Relaxed structures: Ge2STe

In Ge2STe, one Ge atom in 18 (site 1 of 2) was replaced by B, C or Al. All runs used one cell of 36 atoms, in which the atoms and the lattice relaxed.

B substituting for Ge (site 1 of 2) in Ge2STe (Cm), 1 in 18, relaxed in PBEsol (GPAW):
36
Lattice="-1.4688 5.9337 -6.319 -1.4688 -5.9337 -6.319 -9.4007 0 6.3847" pbc="T T T"
Te -2.959 0 -7.933
Ge -5.063 -3.95 -6.176
Ge -1.554 -1.944 -6.249
Ge -1.554 1.944 -6.249
Ge -5.063 3.95 -6.176
Ge -8.628 -2.015 -6.072
Ge -5.099 0 -6.114
Ge -8.628 2.015 -6.072
B -11.302 0 -5.751
S -4.14 -1.991 -4.791
S -4.14 1.991 -4.791
S -7.686 0 -4.74
Ge -2.605 -3.981 -3.392
Ge -2.586 0 -3.376
Ge -2.605 3.981 -3.392
Ge -6.146 -1.97 -3.296
Ge -6.146 1.97 -3.296
Ge -9.692 0 -3.243
Te -1.523 -2.007 -1.728
Te -1.523 2.007 -1.728
Te -5.068 -3.95 -1.599
Te -5.127 0 -1.569
Te -5.068 3.95 -1.599
Te -8.706 -1.994 -1.526
Te -8.706 1.994 -1.526
Ge -7.201 0 0.297
S -9.967 -4.31 1.387
S -9.967 4.31 1.387
S -10.04 0 1.491
S -2.75 0 1.534
S -6.23 -1.952 1.607
S -6.23 1.952 1.607
Ge -4.655 0 3.005
Ge -8.286 -2.007 3.098
Ge -8.286 2.007 3.098
Te -7.351 0 4.861

C substituting for Ge (site 1 of 2) in Ge2STe (Cm), 1 in 18, relaxed in PBEsol (GPAW):
36
Lattice="-1.386 5.9202 -6.3597 -1.386 -5.9202 -6.3597 -9.2142 0 6.4999" pbc="T T T"
Te -2.768 0 -7.907
Ge -1.378 -2.071 -6.243
Ge -1.378 2.071 -6.243
Ge -4.947 -4.011 -6.129
Ge -8.412 -2.025 -6.05
Ge -4.901 0 -6.102
Ge -8.412 2.025 -6.05
Ge -4.947 4.011 -6.129
C -11.454 0 -5.895
S -11.056 -1.506 -4.944
S -11.056 1.506 -4.944
S -3.969 -2.022 -4.799
S -7.508 0 -4.752
S -3.969 2.022 -4.799
Ge -2.395 0 -3.409
Ge -2.476 -3.963 -3.299
Ge -5.967 -1.997 -3.296
Ge -5.967 1.997 -3.296
Ge -2.476 3.963 -3.299
Ge -9.486 0 -3.221
Te -1.414 -1.966 -1.672
Te -1.414 1.966 -1.672
Te -4.932 -3.962 -1.588
Te -4.93 0 -1.619
Te -4.932 3.962 -1.588
Te -8.466 -1.999 -1.529
Te -8.466 1.999 -1.529
Ge -7.02 0 0.264
S -6.03 -1.965 1.592
S -9.628 0 1.601
S -2.741 0 1.597
S -6.03 1.965 1.592
Ge -4.693 0 3.148
Ge -8.174 -1.947 3.181
Ge -8.174 1.947 3.181
Te -7.233 0 4.927

Al substituting for Ge (site 1 of 2) in Ge2STe (Cm), 1 in 18, relaxed in PBEsol (GPAW):
36
Lattice="-1.3767 5.957 -6.3682 -1.3767 -5.957 -6.3682 -9.2481 0 6.5303" pbc="T T T"
Al -2.906 0 -12.468
Te -2.785 0 -7.975
Ge -1.371 -2.001 -6.228
Ge -1.371 2.001 -6.228
Ge -4.837 -3.981 -6.15
Ge -8.438 -1.998 -6.082
Ge -4.888 0 -6.145
Ge -8.438 1.998 -6.082
Ge -4.837 3.981 -6.15
S -3.941 -1.998 -4.798
S -3.941 1.998 -4.798
S -7.516 0 -4.745
Ge -2.412 0 -3.369
Ge -2.445 -3.975 -3.332
Ge -5.964 -1.988 -3.281
Ge -5.964 1.988 -3.281
Ge -2.445 3.975 -3.332
Ge -9.527 0 -3.237
Te -1.362 -1.944 -1.612
Te -4.94 0 -1.567
Te -1.362 1.944 -1.612
Te -4.953 -3.971 -1.549
Te -8.491 -1.987 -1.522
Te -8.491 1.987 -1.522
Te -4.953 3.971 -1.549
Ge -7.055 0 0.263
S -2.323 0 1.501
S -9.773 -4.115 1.615
S -6.117 -1.993 1.631
S -6.117 1.993 1.631
S -9.773 4.115 1.615
S -9.673 0 1.655
Ge -8.117 -1.983 3.121
Ge -8.117 1.983 3.121
Ge -4.709 0 3.184
Te -7.15 0 4.832
